Relaxed structures: Zr3Si

Films of Zr3Si were cut with (100) or (110) faces. Each has the bulk's composition, and bare surfaces. The in-plane lattice was held at the bulk's, and all atoms relaxed.

Zr3Si (P42/n), relaxed in r2SCAN+D3(BJ):
{"group": "P4_2/n", "origin": 2, "cell": {"a": 10.965, "c": 5.415}, "sites": [["Si", "8g", 0.0448, 0.2078, 0.5373], ["Zr", "8g", 0.0339, 0.5706, 0.241], ["Zr", "8g", 0.1118, 0.2225, 0.0276], ["Zr", "8g", 0.1419, 0.6679, 0.7173]]}

The (100) surface of Zr3Si (P42/n), 10.9 Å film, relaxed in r2SCAN:
32
Lattice="11.0248 0 0 0 5.4439 0 0 0 23.3285" pbc="T T F"
Zr 7.125 1.394 6.591
Si 7.767 4.193 6.61
Zr 0.973 3.04 7.3
Zr 10.124 0.071 7.433
Zr 5.257 3.917 7.709
Zr 2.407 0.125 8.122
Si 5.064 1.188 8.324
Zr 9.015 2.743 8.581
Zr 7.515 5.405 9.29
Si 0.449 1.541 9.434
Zr 3.096 2.736 9.595
Zr 0.302 4.234 10.096
Zr 6.388 2.617 10.453
Zr 4.329 5.237 10.657
Si 8.755 3.893 11.232
Zr 9.486 1.217 11.375
Zr 1.539 1.217 11.953
Si 2.27 3.893 12.097
Zr 6.696 5.237 12.672
Zr 4.637 2.617 12.876
Zr 10.723 4.234 13.233
Zr 7.929 2.736 13.734
Si 10.576 1.541 13.895
Zr 3.51 5.405 14.039
Zr 2.009 2.743 14.748
Si 5.961 1.188 15.004
Zr 8.618 0.125 15.207
Zr 5.768 3.917 15.619
Zr 0.901 0.071 15.895
Zr 10.052 3.04 16.028
Zr 3.9 1.394 16.737
Si 3.257 4.193 16.719

The (100) surface of Zr3Si (P42/n), 10.9 Å film, relaxed in PBEsol:
32
Lattice="10.9036 0 0 0 5.3781 0 0 0 23.3285" pbc="T T F"
Zr 7.066 1.403 6.652
Si 7.68 4.154 6.656
Zr 0.967 3.009 7.346
Zr 10.003 0.084 7.49
Zr 5.185 3.865 7.732
Zr 2.383 0.115 8.163
Si 5.012 1.17 8.368
Zr 8.931 2.724 8.603
Zr 7.416 5.33 9.325
Si 0.446 1.52 9.464
Zr 3.07 2.691 9.629
Zr 0.293 4.177 10.123
Zr 6.322 2.579 10.456
Zr 4.287 5.173 10.669
Si 8.655 3.838 11.241
Zr 9.379 1.193 11.371
Zr 1.525 1.193 11.957
Si 2.248 3.838 12.088
Zr 6.616 5.173 12.66
Zr 4.582 2.579 12.872
Zr 10.61 4.177 13.205
Zr 7.833 2.691 13.699
Si 10.457 1.52 13.864
Zr 3.488 5.33 14.004
Zr 1.973 2.724 14.725
Si 5.892 1.17 14.96
Zr 8.521 0.115 15.166
Zr 5.719 3.865 15.597
Zr 0.901 0.084 15.838
Zr 9.936 3.009 15.982
Zr 3.838 1.403 16.676
Si 3.223 4.154 16.672

The (100) surface of Zr3Si (P42/n), 10.9 Å film, relaxed in r2SCAN+D3(BJ):
32
Lattice="10.9633 0 0 0 5.416 0 0 0 23.3285" pbc="T T F"
Zr 7.074 1.389 6.592
Si 7.721 4.17 6.612
Zr 0.987 3.02 7.304
Zr 10.074 0.073 7.438
Zr 5.215 3.895 7.71
Zr 2.394 0.127 8.121
Si 5.034 1.18 8.34
Zr 8.966 2.729 8.583
Zr 7.473 5.376 9.292
Si 0.449 1.535 9.44
Zr 3.085 2.723 9.613
Zr 0.301 4.212 10.102
Zr 6.353 2.596 10.459
Zr 4.305 5.217 10.668
Si 8.707 3.874 11.229
Zr 9.434 1.212 11.373
Zr 1.53 1.212 11.955
Si 2.257 3.874 12.099
Zr 6.658 5.217 12.66
Zr 4.61 2.596 12.869
Zr 10.662 4.212 13.226
Zr 7.878 2.723 13.716
Si 10.514 1.535 13.889
Zr 3.491 5.376 14.037
Zr 1.997 2.729 14.745
Si 5.929 1.18 14.989
Zr 8.569 0.127 15.207
Zr 5.748 3.895 15.618
Zr 0.889 0.073 15.89
Zr 9.976 3.02 16.024
Zr 3.889 1.389 16.736
Si 3.242 4.17 16.717

The (110) surface of Zr3Si (P42/n), 7.7 Å film, relaxed in r2SCAN:
32
Lattice="5.4439 0 0 0 15.5914 0 0 0 19.106" pbc="T T F"
Zr 5.376 4.248 6.669
Zr 2.79 12.044 6.669
Zr 1.236 1.331 6.753
Zr 1.486 9.127 6.753
Si 3.957 1.897 6.886
Si 4.209 9.693 6.886
Zr 3.987 6.949 7.012
Zr 4.179 14.745 7.012
Si 1.237 6.52 7.537
Si 1.484 14.316 7.537
Zr 2.587 4.043 8.042
Zr 0.135 11.839 8.042
Zr 2.729 0.737 9.288
Zr 5.437 8.532 9.288
Zr 5.367 2.465 9.388
Zr 2.799 10.261 9.388
Zr 5.367 5.331 9.718
Zr 2.799 13.126 9.718
Zr 2.729 7.059 9.818
Zr 5.437 14.855 9.818
Zr 2.587 3.752 11.064
Zr 0.135 11.548 11.064
Si 1.237 1.275 11.569
Si 1.484 9.071 11.569
Zr 3.987 0.846 12.094
Zr 4.179 8.642 12.094
Si 3.957 5.899 12.22
Si 4.209 13.694 12.22
Zr 5.376 3.547 12.437
Zr 1.236 6.464 12.353
Zr 2.79 11.343 12.437
Zr 1.486 14.26 12.353

The (110) surface of Zr3Si (P42/n), 7.7 Å film, relaxed in PBEsol:
32
Lattice="5.3781 0 0 0 15.42 0 0 0 19.106" pbc="T T F"
Zr 5.309 4.201 6.694
Zr 2.758 11.911 6.694
Zr 1.222 1.327 6.78
Zr 1.467 9.037 6.78
Si 3.906 1.881 6.932
Si 4.161 9.591 6.932
Zr 3.926 6.871 7.036
Zr 4.141 14.581 7.036
Si 1.214 6.45 7.561
Si 1.475 14.16 7.561
Zr 2.553 4.006 8.067
Zr 0.136 11.716 8.067
Zr 2.69 0.735 9.289
Zr 5.377 8.445 9.289
Zr 5.301 2.436 9.393
Zr 2.766 10.146 9.393
Zr 5.301 5.274 9.713
Zr 2.766 12.984 9.713
Zr 2.69 6.975 9.817
Zr 5.377 14.685 9.817
Zr 2.553 3.704 11.039
Zr 0.136 11.414 11.039
Si 1.214 1.26 11.545
Si 1.475 8.97 11.545
Zr 3.926 0.839 12.07
Zr 4.141 8.549 12.07
Si 3.906 5.829 12.174
Si 4.161 13.539 12.174
Zr 1.222 6.383 12.326
Zr 1.467 14.093 12.326
Zr 5.309 3.509 12.412
Zr 2.758 11.219 12.412

The (110) surface of Zr3Si (P42/n), 7.7 Å film, relaxed in r2SCAN+D3(BJ):
32
Lattice="5.416 0 0 0 15.5044 0 0 0 19.106" pbc="T T F"
Zr 1.232 1.326 6.741
Zr 5.35 4.23 6.657
Zr 1.476 9.078 6.741
Zr 2.774 11.982 6.657
Si 3.939 1.888 6.889
Si 4.185 9.64 6.889
Zr 3.96 6.906 7.011
Zr 4.164 14.658 7.011
Si 1.227 6.487 7.546
Si 1.481 14.239 7.546
Zr 2.573 4.021 8.048
Zr 0.135 11.774 8.048
Zr 2.711 0.739 9.286
Zr 5.413 8.492 9.286
Zr 5.335 2.45 9.387
Zr 2.789 10.202 9.387
Zr 5.335 5.302 9.719
Zr 2.789 13.054 9.719
Zr 2.711 7.013 9.82
Zr 5.413 14.765 9.82
Zr 2.573 3.731 11.058
Zr 0.135 11.483 11.058
Si 1.227 1.265 11.56
Si 1.481 9.018 11.56
Zr 3.96 0.846 12.095
Zr 4.164 8.599 12.095
Si 3.939 5.864 12.217
Si 4.185 13.617 12.217
Zr 5.35 3.522 12.449
Zr 1.232 6.427 12.365
Zr 2.774 11.274 12.449
Zr 1.476 14.179 12.365
